Relaxed structures: NaF

Biaxial strain was applied to NaF in the (001) plane. Positive strain is tensile. The atoms and the rest of the lattice relaxed, so that the only stress is the imposed one.

NaF (Fm-3m), relaxed in PBEsol+D3(BJ) (GPAW):
{"group": "Fm-3m", "cell": {"a": 4.568}, "sites": [["F", "4b", 0, 0, 0.5], ["Na", "4a", 0, 0, 0]]}

NaF (Fm-3m), -1.6% biaxial strain in the (001) plane, relaxed in PBEsol (VASP):
{"group": "I4/mmm", "cell": {"a": 3.22, "c": 4.66}, "sites": [["F", "2b", 0, 0, 0.5], ["Na", "2a", 0, 0, 0]]}

NaF (Fm-3m), -1.6% biaxial strain in the (001) plane, relaxed in PBEsol+D3(BJ) (GPAW):
{"group": "I4/mmm", "cell": {"a": 3.179, "c": 4.593}, "sites": [["F", "2b", 0, 0, 0.5], ["Na", "2a", 0, 0, 0]]}

NaF (Fm-3m), -0.8% biaxial strain in the (001) plane, relaxed in PBEsol (VASP):
{"group": "I4/mmm", "cell": {"a": 3.246, "c": 4.644}, "sites": [["F", "2b", 0, 0, 0.5], ["Na", "2a", 0, 0, 0]]}

NaF (Fm-3m), -0.8% biaxial strain in the (001) plane, relaxed in PBEsol+D3(BJ) (GPAW):
{"group": "I4/mmm", "cell": {"a": 3.205, "c": 4.58}, "sites": [["F", "2b", 0, 0, 0.5], ["Na", "2a", 0, 0, 0]]}

NaF (Fm-3m), +0.8% biaxial strain in the (001) plane, relaxed in PBEsol (VASP):
{"group": "I4/mmm", "cell": {"a": 3.299, "c": 4.613}, "sites": [["F", "2b", 0, 0, 0.5], ["Na", "2a", 0, 0, 0]]}

NaF (Fm-3m), +0.8% biaxial strain in the (001) plane, relaxed in PBEsol+D3(BJ) (GPAW):
{"group": "I4/mmm", "cell": {"a": 3.256, "c": 4.556}, "sites": [["F", "2b", 0, 0, 0.5], ["Na", "2a", 0, 0, 0]]}

NaF (Fm-3m), +1.6% biaxial strain in the (001) plane, relaxed in PBEsol (VASP):
{"group": "I4/mmm", "cell": {"a": 3.325, "c": 4.598}, "sites": [["F", "2b", 0, 0, 0.5], ["Na", "2a", 0, 0, 0]]}

NaF (Fm-3m), +1.6% biaxial strain in the (001) plane, relaxed in PBEsol+D3(BJ) (GPAW):
{"group": "I4/mmm", "cell": {"a": 3.282, "c": 4.544}, "sites": [["F", "2b", 0, 0, 0.5], ["Na", "2a", 0, 0, 0]]}

NaF (Fm-3m), +1.6% biaxial strain in the (001) plane, other dimensions held, relaxed in PBEsol (VASP):
{"group": "I4/mmm", "cell": {"a": 3.325, "c": 4.628}, "sites": [["F", "2b", 0, 0, 0.5], ["Na", "2a", 0, 0, 0]]}

NaF (Fm-3m), +1.6% biaxial strain in the (001) plane, other dimensions held, relaxed in PBEsol+D3(BJ) (GPAW):
{"group": "I4/mmm", "cell": {"a": 3.282, "c": 4.568}, "sites": [["F", "2b", 0, 0, 0.5], ["Na", "2a", 0, 0, 0]]}
